Crystal record: V13Co3 (P4/mmm)

This crystal was derived from V13Ni3 (P4/mmm; itself made from Fe13Co3 by substitution) by replacing Ni by Co.

Method
VASP relaxed the cell in PBEsol, with PBE PAW potentials (V_sv, Co), a 500 eV cutoff, Gaussian smearing of 0.1 eV. That geometry also served for SCAN (GPAW). A copy was also relaxed with the machine-learned potential MACE-MPA-0.

Computing times, on virtual CPUs of a shared server
Method | k-points | One run
PBEsol (VASP) | 5×5×5 | not given
SCAN (GPAW) | 5×5×5 | 27 min on 8 CPUs
MACE-MPA-0 | n/a | under 1 s on 1 CPU
One run is the wall time to compute the 16-atom cell from scratch, at fixed geometry with those k-points, plus any analysis of its bands, orbitals and charges, which differs between methods.

The density of states is a broadened average over interpolated bands, and can be 20% or more from the value at the Fermi level itself. The properties listed below are for a state with no moment on Co.

Structure
The crystal is tetragonal, P4/mmm (No. 123), with a = 5.783 Å, c = 5.847 Å. Its sites are V 2e (0, 1/2, 1/2), 8r (0.251, 0.251, 0.248), 1b (0, 0, 1/2), 2f (0, 1/2, 0); Co 1a (0, 0, 0), 1d (1/2, 1/2, 1/2), 1c (1/2, 1/2, 0).

Properties
Formation energy (eV/atom): PBEsol gives −0.121, MACE-MPA-0 gives −0.092
Volume per atom (Å³): PBEsol gives 12.22, MACE-MPA-0 gives 12.78
Bulk modulus (GPa): MACE-MPA-0 gives 204
Density of states within 0.4 eV of E_F (states/eV per atom): PBEsol gives 1.08, SCAN gives 0.97

It has no band gap in PBEsol, and the states at the Fermi level are mainly V d and Co d.

Stability
At 0 K, MACE-MPA-0 finds no imaginary vibration at the zone centre.